Relaxed structures: FeNiB2

Films of FeNiB2 with (010) faces were cut to different thicknesses. Each has the bulk's composition, and bare surfaces. Indices refer to the conventional cell of the ordered crystal (Pmc21). The in-plane lattice was held at the bulk's, and all atoms relaxed.

FeNiB2 (Pmc21), relaxed in PBEsol (GPAW):
{"group": "Pmc2_1", "cell": {"a": 3.042, "b": 3.908, "c": 5.196}, "sites": [["B", "2a", 0, 0.3709, 0.5311], ["B", "2b", 0.5, 0.1222, 0.4667], ["Fe", "2a", 0, 0.1205, 0.1775], ["Ni", "2b", 0.5, 0.3744, 0.8246]]}

The (010) surface of FeNiB2 (Pmc21), 3.9 Å film, spin-polarized, relaxed in PBEsol (GPAW):
8
Lattice="5.1967 0 0 0 3.0422 0 0 0 15.9251" pbc="T T F"
B 4.889 0 6.595
Ni 3.553 1.521 6.693
B 0.332 1.521 7.03
Fe 1.62 0 7.379
Fe 4.218 0 8.546
B 2.931 1.521 8.895
Ni 0.954 1.521 9.232
B 2.29 0 9.33

The (010) surface of FeNiB2 (Pmc21), 7.8 Å film, spin-polarized, relaxed in PBEsol (GPAW):
16
Lattice="5.1967 0 0 0 3.0422 0 0 0 19.8267" pbc="T T F"
B 4.98 0 6.576
Ni 3.617 1.521 6.595
B 0.368 1.521 7.034
Fe 1.668 0 7.447
Fe 4.171 0 8.484
B 2.776 1.521 8.472
B 2.342 0 9.413
Ni 0.865 1.521 9.367
B 4.94 0 10.413
Ni 3.463 1.521 10.46
Fe 1.572 0 11.343
B 0.178 1.521 11.355
Fe 4.267 0 12.379
B 2.966 1.521 12.793
Ni 1.019 1.521 13.232
B 2.381 0 13.251

The (010) surface of FeNiB2 (Pmc21), 11.7 Å film, spin-polarized, relaxed in PBEsol (GPAW):
24
Lattice="5.1967 0 0 0 3.0422 0 0 0 23.7283" pbc="T T F"
B 4.99 0 6.559
Ni 3.625 1.521 6.579
B 0.382 1.521 6.998
Fe 1.673 0 7.445
B 2.789 1.521 8.447
Fe 4.198 0 8.471
B 2.359 0 9.407
Ni 0.887 1.521 9.384
B 5.007 0 10.406
Ni 3.48 1.521 10.416
Fe 1.64 0 11.388
B 0.15 1.521 11.365
Fe 4.238 0 12.341
B 2.748 1.521 12.363
B 2.409 0 13.322
Ni 0.881 1.521 13.312
B 4.957 0 14.321
Ni 3.486 1.521 14.344
Fe 1.6 0 15.257
B 0.191 1.521 15.281
Fe 4.271 0 16.284
B 2.98 1.521 16.731
Ni 1.027 1.521 17.149
B 2.391 0 17.169
